Relaxed structures: SrV2O6

In SrV2O6, one Sr atom in 6 was replaced by K, Y or Ag. All runs used one cell of 54 atoms, in which the atoms and the lattice relaxed.

K substituting for Sr in SrV2O6 (C2/m), 1 in 6, spin-polarized, relaxed in r2SCAN:
{"group": "C2/m", "cell": {"a": 14.761, "b": 10.909, "c": 9.311, "beta": 107.94}, "sites": [["K", "2a", 0, 0, 0], ["O", "4i", 0.0751, 0, 0.3905], ["O", "4i", 0.0773, 0.5, 0.8987], ["O", "4i", 0.1593, 0.5, 0.6885], ["O", "4i", 0.1688, 0, 0.1914], ["O", "4i", 0.2164, 0, 0.9129], ["O", "4i", 0.2176, 0.5, 0.4169], ["O", "8j", 0.0762, 0.1727, 0.8819], ["O", "8j", 0.0768, 0.3339, 0.3964], ["O", "8j", 0.1584, 0.3333, 0.1849], ["O", "8j", 0.1634, 0.1675, 0.6808], ["O", "8j", 0.2172, 0.1667, 0.4167], ["O", "8j", 0.2198, 0.3347, 0.9181], ["Sr", "2d", 0, 0.5, 0.5], ["Sr", "4g", 0, 0.3278, 0], ["Sr", "4h", 0, 0.1672, 0.5], ["V", "4i", 0.1851, 0, 0.3761], ["V", "4i", 0.186, 0.5, 0.8782], ["V", "8j", 0.1843, 0.3323, 0.3706], ["V", "8j", 0.1844, 0.1679, 0.8671]]}

K substituting for Sr in SrV2O6 (C2/m), 1 in 6, spin-polarized, relaxed in PBEsol:
{"group": "C2/m", "cell": {"a": 14.592, "b": 10.878, "c": 9.236, "beta": 107.2}, "sites": [["K", "2a", 0, 0, 0], ["O", "4i", 0.0756, 0, 0.3938], ["O", "4i", 0.0781, 0.5, 0.9013], ["O", "4i", 0.1581, 0.5, 0.684], ["O", "4i", 0.1663, 0, 0.1865], ["O", "4i", 0.2161, 0, 0.9111], ["O", "4i", 0.2177, 0.5, 0.4152], ["O", "8j", 0.0763, 0.1738, 0.8813], ["O", "8j", 0.0769, 0.3333, 0.3958], ["O", "8j", 0.1599, 0.3332, 0.1814], ["O", "8j", 0.1648, 0.1672, 0.6775], ["O", "8j", 0.2185, 0.1668, 0.4146], ["O", "8j", 0.2212, 0.3345, 0.9163], ["Sr", "2d", 0, 0.5, 0.5], ["Sr", "4g", 0, 0.3292, 0], ["Sr", "4h", 0, 0.1666, 0.5], ["V", "4i", 0.1858, 0, 0.3718], ["V", "4i", 0.1866, 0.5, 0.873], ["V", "8j", 0.1861, 0.3327, 0.3696], ["V", "8j", 0.1862, 0.1674, 0.8666]]}

Y substituting for Sr in SrV2O6 (C2/m), 1 in 6, spin-polarized, relaxed in r2SCAN:
{"group": "C2/m", "cell": {"a": 14.181, "b": 10.936, "c": 9.338, "beta": 106.55}, "sites": [["O", "4i", 0.0668, 0.5, 0.8831], ["O", "4i", 0.0776, 0, 0.4032], ["O", "4i", 0.1488, 0, 0.1796], ["O", "4i", 0.1663, 0.5, 0.6859], ["O", "4i", 0.2181, 0.5, 0.4132], ["O", "4i", 0.2228, 0, 0.9206], ["O", "8j", 0.0732, 0.1523, 0.9056], ["O", "8j", 0.074, 0.3337, 0.39], ["O", "8j", 0.1576, 0.1643, 0.6874], ["O", "8j", 0.1638, 0.3313, 0.1834], ["O", "8j", 0.2111, 0.3327, 0.9165], ["O", "8j", 0.2188, 0.1664, 0.4154], ["Sr", "2d", 0, 0.5, 0.5], ["Sr", "4g", 0, 0.3292, 0], ["Sr", "4h", 0, 0.1677, 0.5], ["V", "4i", 0.1817, 0.5, 0.8707], ["V", "4i", 0.186, 0, 0.3675], ["V", "8j", 0.187, 0.3338, 0.3687], ["V", "8j", 0.1874, 0.1643, 0.8724], ["Y", "2a", 0, 0, 0]]}

Y substituting for Sr in SrV2O6 (C2/m), 1 in 6, spin-polarized, relaxed in PBEsol:
{"group": "C2/m", "cell": {"a": 13.991, "b": 10.914, "c": 9.309, "beta": 106.08}, "sites": [["O", "4i", 0.0666, 0.5, 0.884], ["O", "4i", 0.0763, 0, 0.4015], ["O", "4i", 0.1501, 0, 0.1771], ["O", "4i", 0.1664, 0.5, 0.6838], ["O", "4i", 0.2186, 0.5, 0.4132], ["O", "4i", 0.2247, 0, 0.9198], ["O", "8j", 0.0729, 0.3336, 0.3896], ["O", "8j", 0.0738, 0.1519, 0.9061], ["O", "8j", 0.1581, 0.1645, 0.6855], ["O", "8j", 0.1644, 0.3311, 0.1815], ["O", "8j", 0.2115, 0.3321, 0.9152], ["O", "8j", 0.2192, 0.1666, 0.4154], ["Sr", "2d", 0, 0.5, 0.5], ["Sr", "4g", 0, 0.3291, 0], ["Sr", "4h", 0, 0.1674, 0.5], ["V", "4i", 0.1831, 0.5, 0.8701], ["V", "4i", 0.1873, 0, 0.3665], ["V", "8j", 0.188, 0.3338, 0.3687], ["V", "8j", 0.189, 0.1648, 0.8714], ["Y", "2a", 0, 0, 0]]}

Ag substituting for Sr in SrV2O6 (C2/m), 1 in 6, spin-polarized, relaxed in r2SCAN:
{"group": "C2/m", "cell": {"a": 14.486, "b": 10.864, "c": 9.3, "beta": 108.11}, "sites": [["Ag", "2a", 0, 0, 0], ["O", "4i", 0.0667, 0.5, 0.882], ["O", "4i", 0.0772, 0, 0.4041], ["O", "4i", 0.139, 0, 0.1731], ["O", "4i", 0.1691, 0.5, 0.6908], ["O", "4i", 0.2187, 0.5, 0.4154], ["O", "4i", 0.2233, 0, 0.9167], ["O", "8j", 0.0743, 0.1551, 0.8926], ["O", "8j", 0.0747, 0.3344, 0.392], ["O", "8j", 0.1598, 0.3339, 0.1833], ["O", "8j", 0.1604, 0.1671, 0.6845], ["O", "8j", 0.2134, 0.333, 0.9176], ["O", "8j", 0.217, 0.1661, 0.4125], ["Sr", "2d", 0, 0.5, 0.5], ["Sr", "4g", 0, 0.3236, 0], ["Sr", "4h", 0, 0.1687, 0.5], ["V", "4i", 0.18, 0.5, 0.8742], ["V", "4i", 0.1809, 0, 0.3643], ["V", "8j", 0.1844, 0.1646, 0.8709], ["V", "8j", 0.185, 0.3343, 0.3693]]}

Ag substituting for Sr in SrV2O6 (C2/m), 1 in 6, spin-polarized, relaxed in PBEsol:
{"group": "C2/m", "cell": {"a": 14.272, "b": 10.845, "c": 9.278, "beta": 107.58}, "sites": [["Ag", "2a", 0, 0, 0], ["O", "4i", 0.0658, 0.5, 0.8831], ["O", "4i", 0.0764, 0, 0.4042], ["O", "4i", 0.1393, 0, 0.1721], ["O", "4i", 0.1694, 0.5, 0.6894], ["O", "4i", 0.2194, 0.5, 0.4141], ["O", "4i", 0.2246, 0, 0.916], ["O", "8j", 0.0744, 0.3346, 0.392], ["O", "8j", 0.0745, 0.1542, 0.8938], ["O", "8j", 0.1606, 0.3329, 0.1812], ["O", "8j", 0.1609, 0.1671, 0.6823], ["O", "8j", 0.2137, 0.3331, 0.9168], ["O", "8j", 0.2177, 0.1661, 0.4124], ["Sr", "2d", 0, 0.5, 0.5], ["Sr", "4g", 0, 0.3228, 0], ["Sr", "4h", 0, 0.1688, 0.5], ["V", "4i", 0.1806, 0.5, 0.8741], ["V", "4i", 0.182, 0, 0.3636], ["V", "8j", 0.186, 0.1646, 0.8699], ["V", "8j", 0.1864, 0.3342, 0.3684]]}
